Crystal record: MgCdZn2O4 (P-4m2)

MgCdZn2O4 was derived from MgZnO2 (P-4m2; itself made from ZnO by substitution) by making a 1 + 1 superlattice of Mg and Cd (001) planes.

Method
LDA: plane-wave DFT (VASP), gave the structure
HSE06@PBE: hybrid DFT (GPAW), at the LDA geometry
SevenNet-l3i5: machine-learned potential, relaxed for itself
mBJ: DFT with a model potential (VASP), at the LDA geometry

Computing times, on virtual CPUs of a shared server
Method | k-points | One run
LDA (VASP) | 8×8×3 | not given
mBJ (VASP) | 8×8×3 | not given
HSE06@PBE (GPAW) | 5×5×2 | 2.8 min on 4 CPUs
SevenNet-l3i5 | n/a | 2.8 s on 1 CPU
One run is the wall time to compute the 8-atom cell from scratch, at fixed geometry with those k-points, plus any analysis of its bands, orbitals and charges, which differs between methods.

Structure
The crystal is tetragonal (P-4m2). Its primitive cell in extended XYZ format, in Å:
8
Lattice="3.2696 0 0 0 3.2696 0 0 0 9.28" pbc="T T T"
O 1.635 0 1.417
O 1.635 0 5.707
O 0 1.635 3.573
O 0 1.635 7.863
Cd 0 0 0
Mg 0 0 4.64
Zn 1.635 1.635 2.493
Zn 1.635 1.635 6.787

Mg has 4 O at 1.95 Å; Zn has 4 O at 1.96 Å; Cd has 4 O at 2.16 Å.

Properties
Band gap (eV): LDA gives 0.73, HSE06@PBE gives 2.30, mBJ gives 2.38
Formation energy (eV/atom): LDA gives −1.890, SevenNet-l3i5 gives −1.606
Volume per atom (Å³): LDA gives 12.40, SevenNet-l3i5 gives 13.41
Bulk modulus (GPa): LDA gives 142, SevenNet-l3i5 gives 118
Harmonic-mean electron mass (m_e): LDA gives 0.174, mBJ gives 0.396
Harmonic-mean hole mass (m_e): LDA gives 0.52, mBJ gives 1.16
Shear modulus (GPa): LDA gives 32, SevenNet-l3i5 gives 33
Debye temperature from elasticity (K): LDA gives 351, SevenNet-l3i5 gives 356

In LDA the gap is direct in this ordered cell; the valence edge is mainly O p and Zn d.

Stability
At 0 K, LDA finds no imaginary vibration at the zone centre.